Computed properties of In4Al4AsN7 (P3m1)

In4Al4AsN7 was built from GaAlN2 (P3m1; itself made from AlN by substitution) by replacing Ga by In, then replacing 12.5% of the N by As in an ordered pattern.

PBEsol: plane-wave DFT (VASP), gave the structure
PET-OMat-S: machine-learned potential, relaxed for itself

Computing times, on virtual CPUs of a shared server
Method | k-points | Work | Runs | Total CPU time
PBEsol (VASP) | 10×10×1 or 11×11×2 | 5 cells of 16 atoms, relaxed | 70 | 12 h
This crystal was computed as one of a series. A total includes any relaxation, mostly from another method's geometry, and further runs for band edges, spin states, other properties or references, whose cells and meshes can differ.

data_In4Al4AsN7
_symmetry_space_group_name_H-M 'P3m1'
_symmetry_Int_Tables_number 156
_cell_length_a 3.406
_cell_length_b 3.406
_cell_length_c 22.619
_cell_angle_alpha 90
_cell_angle_beta 90
_cell_angle_gamma 120
loop_
_atom_site_label
_atom_site_fract_x
_atom_site_fract_y
_atom_site_fract_z
As1 0.3333 0.6667 0.2215
N1 0 0 0.0705
N2 0.3333 0.6667 0.4925
N3 0 0 0.3597
N4 0.3333 0.6667 0.7299
N5 0 0 0.5982
N6 0.3333 0.6667 0.9405
N7 0 0 0.8352
Al1 0 0 0.2778
Al2 0 0 0.5155
Al3 0 0 0.7522
Al4 0.3333 0.6667 0.8575
In1 0.3333 0.6667 0.1051
In2 0.3333 0.6667 0.3962
In3 0.3333 0.6667 0.6331
In4 0 0 0.9747

Property | PBEsol | PET-OMat-S
Formation energy (eV/atom) | −0.502 | −0.454
Volume per atom (Å³) | 14.21 | 14.60
Bulk modulus (GPa) | n/a | 125

It has no band gap in PBEsol.

At 0 K, PET-OMat-S finds no imaginary vibration in a supercell of 64 atoms. Its PBEsol energy of mixing from InAlN2 and InAlAs2 in the P3m1 structure is +112 meV/atom.